Orthorhombic CrNi3Ge2 from first principles

The starting structure is that of MnPd3Ge2 (Pnma), with Mn replaced by Cr, and Pd replaced by Ni.

VASP relaxed the atoms and the lattice in PBE, with PBE PAW potentials (Cr_pv, Ni_pv, Ge_d), a 520 eV cutoff, Gaussian smearing of 0.1 eV and 4×8×2 k-points along the computed cell's own vectors. The spins are collinear and spin–orbit coupling is left out, so no moment has an orbital part. An atom's moment is the part within a sphere round it, so the atoms' moments needn't add up to the cell's. In a test, such moments on V to Ni lay typically 0.2 to 0.4 μB from measured ordered moments. In a test, a search of spin orders like the one below ended with antiparallel spins for three in four known antiferromagnets, and with parallel ones for seven in eight ferromagnets.

Computing times, on virtual CPUs of a shared server
Method | k-points | Work | Runs | Total CPU time
PBE (VASP) | 4×8×2 | 1 cell of 24 atoms, relaxed | 10 | 20 h
A total includes any relaxation, mostly from another method's geometry, and further runs for band edges, spin states, other properties or references, whose cells and meshes can differ.

The atoms moved far, or the cell changed much in shape, as it relaxed. So its bonds may not be those of the starting structure. The PBE formation energy is against the pure elements, each relaxed by the same method, and has no fitted corrections. In a test on known compounds, such values lay typically 0.05 eV per atom from measured enthalpies, and over 0.18 in one case of ten. It doesn't show whether the crystal is stable against other compounds.

Property | Method and value
Net spin moment of the 24-atom cell | PBE gives 0.00 μB
Formation energy | PBE gives −0.211 eV/atom
Volume | PBE gives 12.74 Å³ per atom

In PBE the state given has antiparallel spins that cancel, and no gap or one of under 0.1 eV. Its spins started with sizes of 3 μB on Cr. The crystal was first relaxed from a start with parallel spins, and two other patterns of signs were then tried at that geometry. The lower lay 73 meV per atom of Cr below the first state, so it was relaxed in its turn and is the one given. The first had parallel spins, with a net moment of 11.73 μB for this cell. An order that wasn't tried may lie lower. The relaxation kept the symmetry of the atoms and their starting spins. Any distortions of under 0.02 Å were then averaged out.

The crystal is orthorhombic (Pnma). Its 24-atom cell in JSON:
{"lattice_angstrom": [[6.0839, 0.0, 0.0], [0.0, 3.6184, 0.0], [0.0, 0.0, 13.8932]], "species": ["Cr", "Cr", "Cr", "Cr", "Ni", "Ni", "Ni", "Ni", "Ni", "Ni", "Ni", "Ni", "Ni", "Ni", "Ni", "Ni", "Ge", "Ge", "Ge", "Ge", "Ge", "Ge", "Ge", "Ge"], "fractional": [[0.5596, 0.75, 0.2155], [0.0596, 0.75, 0.2845], [0.4404, 0.25, 0.7845], [0.9404, 0.25, 0.7155], [0.0175, 0.25, 0.4342], [0.5175, 0.25, 0.0658], [0.9825, 0.75, 0.5658], [0.4825, 0.75, 0.9342], [0.8855, 0.25, 0.152], [0.3855, 0.25, 0.348], [0.1145, 0.75, 0.848], [0.6145, 0.75, 0.652], [0.6694, 0.75, 0.4276], [0.1694, 0.75, 0.0724], [0.3306, 0.25, 0.5724], [0.8306, 0.25, 0.9276], [0.7751, 0.75, 0.0498], [0.2751, 0.75, 0.4502], [0.2249, 0.25, 0.9502], [0.7249, 0.25, 0.5498], [0.7602, 0.25, 0.3124], [0.2602, 0.25, 0.1876], [0.2398, 0.75, 0.6876], [0.7398, 0.75, 0.8124]]}

Spin moments in μB, in the same order of atoms:
PBE: 2.77 −2.77 −2.77 2.77 −0.10 0.10 0.10 −0.10 0.00 0.00 0.00 0.00 −0.02 0.02 0.02 −0.02 −0.01 0.01 0.01 −0.01 0.00 0.00 0.00 0.00